Relaxed structures: KCl

In KCl, one Cl atom in 16 was replaced by O, S or Se. All runs used one cell of 32 atoms, in which the atoms and the lattice relaxed.

O substituting for Cl in KCl (Pm-3m), 1 in 16, spin-polarized, relaxed in r2SCAN (VASP):
{"group": "Fm-3m", "cell": {"a": 14.988}, "sites": [["Cl", "4b", 0, 0, 0.5], ["Cl", "8c", 0.25, 0.25, 0.25], ["Cl", "24d", 0, 0.25, 0.25], ["Cl", "24e", 0, 0, 0.2477], ["K", "32f", 0.1217, 0.1217, 0.1217], ["K", "32f", 0.1261, 0.1261, 0.3739], ["O", "4a", 0, 0, 0]]}

O substituting for Cl in KCl (Pm-3m), 1 in 16, spin-polarized, relaxed in PBEsol (VASP):
{"group": "Fm-3m", "cell": {"a": 14.876}, "sites": [["Cl", "4b", 0, 0, 0.5], ["Cl", "8c", 0.25, 0.25, 0.25], ["Cl", "24d", 0, 0.25, 0.25], ["Cl", "24e", 0, 0, 0.2477], ["K", "32f", 0.1216, 0.1216, 0.1216], ["K", "32f", 0.1262, 0.1262, 0.3738], ["O", "4a", 0, 0, 0]]}

S substituting for Cl in KCl (Pm-3m), 1 in 16, spin-polarized, relaxed in r2SCAN (VASP):
{"group": "Fm-3m", "cell": {"a": 15.106}, "sites": [["Cl", "4a", 0, 0, 0], ["Cl", "8c", 0.25, 0.25, 0.25], ["Cl", "24d", 0, 0.25, 0.25], ["Cl", "24e", 0, 0, 0.2494], ["K", "32f", 0.1249, 0.1249, 0.1249], ["K", "32f", 0.1259, 0.1259, 0.3741], ["S", "4b", 0, 0, 0.5]]}

S substituting for Cl in KCl (Pm-3m), 1 in 16, spin-polarized, relaxed in PBEsol (VASP):
{"group": "Fm-3m", "cell": {"a": 14.983}, "sites": [["Cl", "4b", 0, 0, 0.5], ["Cl", "8c", 0.25, 0.25, 0.25], ["Cl", "24d", 0, 0.25, 0.25], ["Cl", "24e", 0, 0, 0.2504], ["K", "32f", 0.1251, 0.1251, 0.3749], ["K", "32f", 0.1257, 0.1257, 0.1257], ["S", "4a", 0, 0, 0]]}

Se substituting for Cl in KCl (Pm-3m), 1 in 16, spin-polarized, relaxed in r2SCAN (VASP):
{"group": "Fm-3m", "cell": {"a": 15.154}, "sites": [["Cl", "4b", 0, 0, 0.5], ["Cl", "8c", 0.25, 0.25, 0.25], ["Cl", "24d", 0, 0.25, 0.25], ["Cl", "24e", 0, 0, 0.2519], ["K", "32f", 0.1244, 0.1244, 0.3756], ["K", "32f", 0.1275, 0.1275, 0.1275], ["Se", "4a", 0, 0, 0]]}

Se substituting for Cl in KCl (Pm-3m), 1 in 16, spin-polarized, relaxed in PBEsol (VASP):
{"group": "Fm-3m", "cell": {"a": 15.031}, "sites": [["Cl", "4b", 0, 0, 0.5], ["Cl", "8c", 0.25, 0.25, 0.25], ["Cl", "24d", 0, 0.25, 0.25], ["Cl", "24e", 0, 0, 0.2516], ["K", "32f", 0.1245, 0.1245, 0.3755], ["K", "32f", 0.1273, 0.1273, 0.1273], ["Se", "4a", 0, 0, 0]]}
